Relaxed structures: In2GaAlSb4

Superlattices of In2GaAlSb4 and In2GaAlAs4 were built with (001) interfaces. Each has n planes of Sb and then n of As, and n was varied. Each stands free: its atoms and lattice relaxed, so the two kinds of layer share one in-plane lattice. The two pure crystals are given unstrained, in the same structure.

In2GaAlSb2As2 (Pmm2), 2 + 2 superlattice, relaxed in r2SCAN (VASP):
{"group": "Pmm2", "cell": {"a": 4.324, "b": 4.333, "c": 12.253}, "sites": [["Al", "1a", 0, 0, 0.4819], ["As", "1b", 0, 0.5, 0.1249], ["As", "1c", 0.5, 0, 0.376], ["Ga", "1a", 0, 0, 0.017], ["In", "1d", 0.5, 0.5, 0.25], ["In", "1d", 0.5, 0.5, 0.7502], ["Sb", "1b", 0, 0.5, 0.6071], ["Sb", "1c", 0.5, 0, 0.8929]]}

In2GaAlSb2As2 (Pmm2), 2 + 2 superlattice, relaxed in PBEsol (GPAW):
{"group": "Pmm2", "cell": {"a": 4.313, "b": 4.317, "c": 12.186}, "sites": [["Al", "1a", 0, 0, 0.4824], ["As", "1b", 0, 0.5, 0.1252], ["As", "1c", 0.5, 0, 0.3758], ["Ga", "1a", 0, 0, 0.0165], ["In", "1d", 0.5, 0.5, 0.2501], ["In", "1d", 0.5, 0.5, 0.75], ["Sb", "1b", 0, 0.5, 0.6079], ["Sb", "1c", 0.5, 0, 0.8921]]}

In2GaAlSb2As2 (P-4m2), 4 + 4 superlattice, relaxed in PBEsol (GPAW):
{"group": "P-4m2", "cell": {"a": 4.316, "c": 24.328}, "sites": [["Al", "1a", 0, 0, 0], ["Al", "1d", 0, 0, 0.5], ["As", "2g", 0, 0.5, 0.0526], ["As", "2g", 0, 0.5, 0.8222], ["Ga", "2e", 0, 0, 0.2322], ["In", "2f", 0.5, 0.5, 0.1152], ["In", "2f", 0.5, 0.5, 0.3655], ["Sb", "2g", 0, 0.5, 0.2945], ["Sb", "2g", 0, 0.5, 0.563]]}

In2GaAlAs4 (P-4m2), relaxed in PBEsol (GPAW):
{"group": "P-4m2", "cell": {"a": 4.157, "c": 11.753}, "sites": [["Al", "1d", 0, 0, 0.5], ["As", "2g", 0, 0.5, 0.1162], ["As", "2g", 0, 0.5, 0.6146], ["Ga", "1a", 0, 0, 0], ["In", "2f", 0.5, 0.5, 0.2505]]}
